Hexagonal Ta4InSnC2 from first principles

Ta4InSnC2 was built from Ti4InSnC2 (P-6m2) by replacing Ti by Ta.

How was it computed?
We optimised the atoms and lattice with plane-wave r2SCAN in our DFT code, keeping the symmetry. For comparison we relaxed it with the hybrid HSE06 (our DFT code) and PBEsol (our DFT code).

Computing times, on virtual CPUs of a shared AMD EPYC server
Method | k-points | One run
r2SCAN (our DFT code) | 14×14×3 | 70 s on 1 CPU
PBEsol (our DFT code) | 14×14×3 | 32 s on 1 CPU
r2SCAN+SOC (our DFT code) | 14×14×3 | 2.1 min on 1 CPU
HSEsol (our DFT code) | 11×11×3 | 1.7 min on 6 CPUs
HSE06 (our DFT code) | 11×11×3 | 37 s on 6 CPUs
RPA@r2SCAN (VASP) | n/a | not given
One run is the wall time to compute the 8-atom cell from scratch, at fixed geometry with those k-points, plus any analysis of its bands, orbitals and charges, which differs between methods. The RPA's time for a cell covers about twenty starts of its program, on the primitive cell and several k-meshes, which count as one run.

The formation energy's elemental references include diamond-cubic C. HSE06 tends to make a metal's bands too wide and its moments too large, so a GGA is often nearer to measurement. The density of states is a broadened average over interpolated bands, and can be 20% or more from the value at the Fermi level itself.

Where are the atoms?
The crystal is hexagonal (P-6m2). Its primitive cell in fractional coordinates:
a, b, c = 3.194, 3.194, 14.112 Å; α, β, γ = 90°, 90°, 120°
C 0.6667 0.3333 0.2518
C 0.6667 0.3333 0.7482
Ta 0 0 0.3352
Ta 0 0 0.6648
Ta 0.3333 0.6667 0.1691
Ta 0.3333 0.6667 0.8309
In 0 0 0
Sn 0.3333 0.6667 0.5

What does the calculation predict?
Property | Method and value
Formation energy (eV/atom) | r2SCAN gives −0.437, HSE06 gives −0.475, PBEsol gives −0.447
Volume per atom (Å³) | r2SCAN gives 15.59, HSE06 gives 15.52, PBEsol gives 15.34
Bulk modulus (GPa) | r2SCAN gives 183, HSE06 gives 191, PBEsol gives 187
Density of states at E_F (states/eV per atom) | r2SCAN gives 0.42, HSE06 gives 0.35, PBEsol gives 0.43
Shear modulus (GPa) | r2SCAN gives 92, HSE06 gives 102, PBEsol gives 95
Debye temperature from elasticity (K) | r2SCAN gives 352, HSE06 gives 370, PBEsol gives 358

It has no band gap in r2SCAN, and the states at the Fermi level are mainly Ta d. It has none in HSEsol or HSE06 either. GAM in the program VASP disagrees on the formation energy, giving −0.142 eV/atom.

What is known of its stability?
At 0 K, PBEsol finds no imaginary vibration at the zone centre. The RPA's numerical error is about 5 meV per atom in a crystal with a clear gap and 15 in one without, or at times three times that, so it doesn't resolve smaller differences. In RPA@r2SCAN (VASP), at the r2SCAN geometry, this crystal's formation energy from the elements is −0.460 eV/atom.